Relaxed structures: Mn3Co4Al

Biaxial strain was applied to Mn3Co4Al in the (001) plane. Positive strain is tensile. The atoms and the rest of the lattice relaxed, so that the only stress is the imposed one.

Mn3Co4Al (Cmmm), spin-polarized, relaxed in PBEsol (VASP):
{"group": "Cmmm", "cell": {"a": 5.605, "b": 11.204, "c": 2.83}, "sites": [["Al", "2a", 0, 0, 0], ["Co", "8q", 0.2446, 0.3727, 0.5], ["Mn", "2b", 0, 0.5, 0], ["Mn", "4i", 0, 0.2475, 0]]}

Mn3Co4Al (Cmmm), +0.75% biaxial strain in the (001) plane, spin-polarized, relaxed in PBEsol (VASP):
{"group": "Cmmm", "cell": {"a": 5.646, "b": 11.289, "c": 2.808}, "sites": [["Al", "2a", 0, 0, 0], ["Co", "8q", 0.2444, 0.3726, 0.5], ["Mn", "2b", 0, 0.5, 0], ["Mn", "4i", 0, 0.2475, 0]]}

Mn3Co4Al (Cmmm), +1.5% biaxial strain in the (001) plane, spin-polarized, relaxed in PBEsol (VASP):
{"group": "Cmmm", "cell": {"a": 5.688, "b": 11.373, "c": 2.787}, "sites": [["Al", "2a", 0, 0, 0], ["Co", "8q", 0.2442, 0.3726, 0.5], ["Mn", "2b", 0, 0.5, 0], ["Mn", "4i", 0, 0.2475, 0]]}

Mn3Co4Al (Cmmm), +2.25% biaxial strain in the (001) plane, spin-polarized, relaxed in PBEsol (VASP):
{"group": "Cmmm", "cell": {"a": 5.73, "b": 11.457, "c": 2.768}, "sites": [["Al", "2a", 0, 0, 0], ["Co", "8q", 0.244, 0.3726, 0.5], ["Mn", "2b", 0, 0.5, 0], ["Mn", "4i", 0, 0.2475, 0]]}

Mn3Co4Al (Cmmm), +2.25% biaxial strain in the (001) plane, other dimensions held, spin-polarized, relaxed in PBEsol (VASP):
{"group": "Cmmm", "cell": {"a": 5.73, "b": 11.457, "c": 2.829}, "sites": [["Al", "2a", 0, 0, 0], ["Co", "8q", 0.244, 0.3724, 0.5], ["Mn", "2b", 0, 0.5, 0], ["Mn", "4i", 0, 0.2475, 0]]}
